Relaxed structures: Ca2IrSi

One point defect at a time was put into Ca2IrSi: Si vacancy; Ca vacancy (site 2 of 2); Ir vacancy. The perfect cell has 28 atoms. Its lattice was held, and the atoms relaxed.

Ca2IrSi (R3m), relaxed in r2SCAN (our DFT code):
{"group": "R3m", "cell": {"a": 4.102, "c": 23.004}, "sites": [["Ca", "3a", 0, 0, 0.0016], ["Ca", "3a", 0, 0, 0.1717], ["Ir", "3a", 0, 0, 0.4199], ["Si", "3a", 0, 0, 0.7534]]}

Ca2IrSi (R3m), relaxed in PBEsol (our DFT code):
{"group": "R3m", "cell": {"a": 4.093, "c": 22.488}, "sites": [["Ca", "3a", 0, 0, 0.0014], ["Ca", "3a", 0, 0, 0.1719], ["Ir", "3a", 0, 0, 0.4198], ["Si", "3a", 0, 0, 0.7534]]}

Ca2IrSi (R3m), relaxed in BEEF-vdW (VASP):
{"group": "R3m", "cell": {"a": 4.141, "c": 22.706}, "sites": [["Ca", "3a", 0, 0, 0.8272], ["Ca", "3a", 0, 0, 0.9995], ["Ir", "3a", 0, 0, 0.5802], ["Si", "3a", 0, 0, 0.2466]]}

A neutral Si vacancy in Ca2IrSi (R3m), 28-atom cell, relaxed in r2SCAN (our DFT code):
{"group": "R3", "cell": {"a": 10.853, "c": 23.004}, "sites": [["Ca", "3a", 0, 0, 0.0028], ["Ca", "3a", 0, 0, 0.8259], ["Ca", "9b", 0.0475, 0.8073, 0.4923], ["Ca", "9b", 0.0476, 0.8086, 0.6669], ["Ca", "9b", 0.153, 0.443, 0.9936], ["Ca", "9b", 0.154, 0.4432, 0.8333], ["Ir", "3a", 0, 0, 0.5789], ["Ir", "9b", 0.049, 0.788, 0.2467], ["Ir", "9b", 0.1436, 0.4267, 0.5806], ["Si", "9b", 0.0487, 0.8186, 0.9139], ["Si", "9b", 0.1426, 0.4317, 0.246]]}

A neutral Si vacancy in Ca2IrSi (R3m), 28-atom cell, relaxed in PBEsol (our DFT code):
{"group": "R3", "cell": {"a": 10.829, "c": 22.488}, "sites": [["Ca", "3a", 0, 0, 0.0021], ["Ca", "3a", 0, 0, 0.8259], ["Ca", "9b", 0.0474, 0.8075, 0.4928], ["Ca", "9b", 0.0475, 0.8083, 0.6665], ["Ca", "9b", 0.1534, 0.4434, 0.9941], ["Ca", "9b", 0.1541, 0.4439, 0.8328], ["Ir", "3a", 0, 0, 0.5792], ["Ir", "9b", 0.0475, 0.7903, 0.2468], ["Ir", "9b", 0.1427, 0.4262, 0.5805], ["Si", "9b", 0.0481, 0.8179, 0.9136], ["Si", "9b", 0.1431, 0.4309, 0.2461]]}

A neutral Si vacancy in Ca2IrSi (R3m), 28-atom cell, relaxed in BEEF-vdW (VASP):
{"group": "R3", "cell": {"a": 10.956, "c": 22.706}, "sites": [["Ca", "3a", 0, 0, 0.0033], ["Ca", "3a", 0, 0, 0.825], ["Ca", "9b", 0.0473, 0.8077, 0.4915], ["Ca", "9b", 0.0473, 0.8087, 0.6677], ["Ca", "9b", 0.1516, 0.441, 0.996], ["Ca", "9b", 0.1523, 0.4412, 0.8309], ["Ir", "3a", 0, 0, 0.5791], ["Ir", "9b", 0.0479, 0.7903, 0.2468], ["Ir", "9b", 0.143, 0.4267, 0.5806], ["Si", "9b", 0.0481, 0.8175, 0.9138], ["Si", "9b", 0.1428, 0.4308, 0.246]]}

A neutral Ca vacancy (site 2 of 2) in Ca2IrSi (R3m), 28-atom cell, relaxed in r2SCAN (our DFT code):
{"group": "R3", "cell": {"a": 10.853, "c": 23.004}, "sites": [["Ca", "3a", 0, 0, 0.4269], ["Ca", "9b", 0.0454, 0.8097, 0.9243], ["Ca", "9b", 0.0483, 0.8049, 0.0929], ["Ca", "9b", 0.1404, 0.4277, 0.2569], ["Ca", "9b", 0.1448, 0.4274, 0.4262], ["Ir", "3a", 0, 0, 0.013], ["Ir", "9b", 0.0493, 0.8109, 0.6748], ["Ir", "9b", 0.1466, 0.4305, 0.0093], ["Si", "3a", 0, 0, 0.6745], ["Si", "9b", 0.0496, 0.8106, 0.3399], ["Si", "9b", 0.1402, 0.4294, 0.6765]]}

A neutral Ca vacancy (site 2 of 2) in Ca2IrSi (R3m), 28-atom cell, relaxed in PBEsol (our DFT code):
{"group": "R3", "cell": {"a": 10.829, "c": 22.488}, "sites": [["Ca", "3a", 0, 0, 0.4261], ["Ca", "9b", 0.0502, 0.813, 0.9245], ["Ca", "9b", 0.0516, 0.8058, 0.0937], ["Ca", "9b", 0.1382, 0.4283, 0.2569], ["Ca", "9b", 0.1465, 0.4296, 0.4258], ["Ir", "3a", 0, 0, 0.0139], ["Ir", "9b", 0.042, 0.8043, 0.6737], ["Ir", "9b", 0.1388, 0.4237, 0.011], ["Si", "3a", 0, 0, 0.6733], ["Si", "9b", 0.0464, 0.8163, 0.3386], ["Si", "9b", 0.1466, 0.428, 0.6772]]}

A neutral Ca vacancy (site 2 of 2) in Ca2IrSi (R3m), 28-atom cell, relaxed in BEEF-vdW (VASP):
{"group": "R3", "cell": {"a": 10.956, "c": 22.706}, "sites": [["Ca", "3a", 0, 0, 0.856], ["Ca", "9b", 0.0464, 0.8108, 0.3519], ["Ca", "9b", 0.0491, 0.8051, 0.5229], ["Ca", "9b", 0.1402, 0.4281, 0.6844], ["Ca", "9b", 0.1453, 0.4277, 0.8557], ["Ir", "3a", 0, 0, 0.4423], ["Ir", "9b", 0.0479, 0.8095, 0.1033], ["Ir", "9b", 0.1442, 0.4288, 0.4378], ["Si", "3a", 0, 0, 0.1029], ["Si", "9b", 0.0485, 0.8115, 0.7679], ["Si", "9b", 0.1417, 0.4292, 0.1053]]}

A neutral Ir vacancy in Ca2IrSi (R3m), 28-atom cell, relaxed in r2SCAN (our DFT code):
{"group": "R3", "cell": {"a": 10.853, "c": 23.004}, "sites": [["Ca", "3a", 0, 0, 0.5398], ["Ca", "3a", 0, 0, 0.7135], ["Ca", "9b", 0.045, 0.8109, 0.2117], ["Ca", "9b", 0.0456, 0.811, 0.3766], ["Ca", "9b", 0.1471, 0.4294, 0.7146], ["Ca", "9b", 0.1484, 0.4305, 0.5415], ["Ir", "9b", 0.049, 0.8109, 0.9618], ["Ir", "9b", 0.148, 0.435, 0.2937], ["Si", "3a", 0, 0, 0.9618], ["Si", "9b", 0.0489, 0.8073, 0.6274], ["Si", "9b", 0.1267, 0.4131, 0.9608]]}

A neutral Ir vacancy in Ca2IrSi (R3m), 28-atom cell, relaxed in PBEsol (our DFT code):
{"group": "R3", "cell": {"a": 10.829, "c": 22.488}, "sites": [["Ca", "3a", 0, 0, 0.5403], ["Ca", "3a", 0, 0, 0.7134], ["Ca", "9b", 0.045, 0.8109, 0.2113], ["Ca", "9b", 0.0455, 0.8111, 0.3769], ["Ca", "9b", 0.1469, 0.4298, 0.7142], ["Ca", "9b", 0.148, 0.4306, 0.5419], ["Ir", "9b", 0.0494, 0.8104, 0.9617], ["Ir", "9b", 0.1471, 0.4339, 0.2938], ["Si", "3a", 0, 0, 0.9616], ["Si", "9b", 0.0488, 0.8079, 0.6274], ["Si", "9b", 0.1298, 0.4167, 0.9607]]}

A neutral Ir vacancy in Ca2IrSi (R3m), 28-atom cell, relaxed in BEEF-vdW (VASP):
{"group": "R3", "cell": {"a": 10.956, "c": 22.706}, "sites": [["Ca", "3a", 0, 0, 0.2531], ["Ca", "3a", 0, 0, 0.4289], ["Ca", "9b", 0.0446, 0.8113, 0.9248], ["Ca", "9b", 0.0452, 0.8115, 0.0921], ["Ca", "9b", 0.1465, 0.4294, 0.4294], ["Ca", "9b", 0.1478, 0.4305, 0.2553], ["Ir", "9b", 0.0495, 0.8108, 0.6762], ["Ir", "9b", 0.1478, 0.4348, 0.008], ["Si", "3a", 0, 0, 0.6761], ["Si", "9b", 0.0488, 0.8074, 0.3417], ["Si", "9b", 0.1295, 0.4169, 0.675]]}
